Relaxed structures: BaLa2O4

In BaLa2O4, one La atom in 8 was replaced by Y, Nd or Hf. All runs used one cell of 28 atoms, in which the atoms and the lattice relaxed.

BaLa2O4 (Fd-3m), relaxed in PBEsol:
{"group": "Fd-3m", "origin": 2, "cell": {"a": 10.398}, "sites": [["Ba", "8a", 0.125, 0.125, 0.125], ["La", "16d", 0, 0, 0.5], ["O", "32e", 0.0178, 0.0178, 0.7322]]}

Y substituting for La in BaLa2O4 (Fd-3m), 1 in 8, relaxed in PBEsol:
{"group": "P2/m", "cell": {"a": 7.266, "b": 7.348, "c": 10.33, "beta": 90.9}, "sites": [["Ba", "2m", 0.2501, 0, 0.8727], ["Ba", "2n", 0.2486, 0.5, 0.6219], ["La", "1b", 0, 0.5, 0], ["La", "1c", 0, 0, 0.5], ["La", "1e", 0.5, 0.5, 0], ["La", "4o", 0.2565, 0.2488, 0.2534], ["O", "2m", 0.0395, 0, 0.2684], ["O", "2m", 0.4725, 0, 0.2784], ["O", "2n", 0.0396, 0.5, 0.2356], ["O", "2n", 0.4695, 0.5, 0.2331], ["O", "4o", 0.2509, 0.2839, 0.019], ["O", "4o", 0.2608, 0.2074, 0.4855], ["Y", "1g", 0.5, 0, 0.5]]}

Nd substituting for La in BaLa2O4 (Fd-3m), 1 in 8, spin-polarized, relaxed in PBEsol:
{"group": "P2/m", "cell": {"a": 7.315, "b": 7.348, "c": 10.368, "beta": 90.37}, "sites": [["Ba", "2m", 0.2497, 0, 0.8737], ["Ba", "2n", 0.2501, 0.5, 0.6239], ["La", "1b", 0, 0.5, 0], ["La", "1c", 0, 0, 0.5], ["La", "1e", 0.5, 0.5, 0], ["La", "4o", 0.2528, 0.2495, 0.2515], ["Nd", "1g", 0.5, 0, 0.5], ["O", "2m", 0.0375, 0, 0.268], ["O", "2m", 0.4679, 0, 0.2728], ["O", "2n", 0.0371, 0.5, 0.2337], ["O", "2n", 0.4664, 0.5, 0.2325], ["O", "4o", 0.2504, 0.2848, 0.0183], ["O", "4o", 0.2548, 0.2111, 0.4837]]}

Hf substituting for La in BaLa2O4 (Fd-3m), 1 in 8, spin-polarized, relaxed in PBEsol:
{"group": "P2/m", "cell": {"a": 7.236, "b": 7.338, "c": 10.255, "beta": 91.32}, "sites": [["Ba", "2m", 0.2502, 0, 0.8698], ["Ba", "2n", 0.2468, 0.5, 0.6191], ["Hf", "1g", 0.5, 0, 0.5], ["La", "1b", 0, 0.5, 0], ["La", "1c", 0, 0, 0.5], ["La", "1e", 0.5, 0.5, 0], ["La", "4o", 0.2588, 0.2499, 0.256], ["O", "2m", 0.0412, 0, 0.2706], ["O", "2m", 0.4793, 0, 0.2927], ["O", "2n", 0.042, 0.5, 0.2373], ["O", "2n", 0.4705, 0.5, 0.2348], ["O", "4o", 0.2518, 0.2814, 0.0208], ["O", "4o", 0.2835, 0.1955, 0.4911]]}
